Monoclinic Ca4IrPt from first principles

The starting structure is a calculated one from the Alexandria database (agm005801195).

How was it computed?
r2SCAN: meta-GGA DFT (VASP), gave the structure
PBEsol: plane-wave DFT (GPAW), relaxed for itself
SevenNet-l3i5: machine-learned potential, relaxed for itself

Computing times, on virtual CPUs of a shared AMD EPYC server
Method | k-points | One run
r2SCAN (VASP) | 5×5×6 | not given
r2SCAN (GPAW) | 5×5×6 | 14 min on 8 CPUs
PBEsol (GPAW) | 5×5×6 | 5 min on 8 CPUs
MS-PBEl (VASP) | 5×5×6 | not given
SevenNet-l3i5 | n/a | 2.8 s on 1 CPU
One run is the wall time to compute the 12-atom cell from scratch, at fixed geometry with those k-points, plus any analysis of its bands, orbitals and charges, which differs between methods.

The density of states is a broadened average over interpolated bands, and can be 20% or more from the value at the Fermi level itself.

Where are the atoms?
{"space_group": "C2/c (No. 15)", "abc_angstrom": [9.147, 13.279, 6.327], "angles": [90, 123.13, 90], "sites": [["Ca", "8f", 0.1247, 0.1752, 0.5914], ["Ca", "8f", 0.3004, 0.0582, 0.2337], ["Ir", "4e", 0, 0.0027, 0.75], ["Pt", "4e", 0, 0.3627, 0.25]]}

What does the calculation predict?
Method | Formation energy (eV/atom) | Volume per atom (Å³) | Bulk modulus (GPa) | Density of states within 0.4 eV of E_F (states/eV per atom)
r2SCAN | −0.593 | 26.81 | n/a | 0.42
PBEsol | −0.484 | 25.95 | n/a | 0.44
SevenNet-l3i5 | −0.589 | 27.35 | 42 | n/a

It has no band gap in r2SCAN.

What is known of its stability?
At 0 K, SevenNet-l3i5 finds no imaginary vibration in a supercell of 24 atoms.